Relaxed structures: HfZrO4

In HfZrO4, every Zr atom was replaced by Ti, Ge, Nb or Sn. Each began in the structure of HfZrO4, and the atoms and the lattice relaxed within its symmetry.

HfTiO4 (Pmmn), unstable to distortion according to a learned potential, relaxed in PBE:
{"group": "Pmmn", "origin": 2, "cell": {"a": 3.46, "b": 3.551, "c": 10.555}, "sites": [["Hf", "2a", 0.25, 0.25, 0.6301], ["O", "2b", 0.25, 0.75, 0.2041], ["O", "2b", 0.25, 0.75, 0.4671], ["O", "2b", 0.25, 0.75, 0.7217], ["O", "2b", 0.25, 0.75, 0.9578], ["Ti", "2a", 0.25, 0.25, 0.1241]]}

HfSnO4 (Pmmn), unstable to distortion according to a learned potential, relaxed in PBE:
{"group": "Pmmn", "origin": 2, "cell": {"a": 3.577, "b": 3.626, "c": 10.81}, "sites": [["Hf", "2a", 0.25, 0.25, 0.3779], ["O", "2b", 0.25, 0.75, 0.2195], ["O", "2b", 0.25, 0.75, 0.4676], ["O", "2b", 0.25, 0.75, 0.7132], ["O", "2b", 0.25, 0.75, 0.9657], ["Sn", "2a", 0.25, 0.25, 0.8746]]}

HfGeO4 (Pmmn), held on the lattice of HfZrO4, relaxed in PBE:
{"group": "Pmmn", "origin": 2, "cell": {"a": 3.612, "b": 3.613, "c": 10.547}, "sites": [["Ge", "2a", 0.25, 0.25, 0.8768], ["Hf", "2a", 0.25, 0.25, 0.3738], ["O", "2b", 0.25, 0.75, 0.204], ["O", "2b", 0.25, 0.75, 0.4636], ["O", "2b", 0.25, 0.75, 0.7139], ["O", "2b", 0.25, 0.75, 0.956]]}
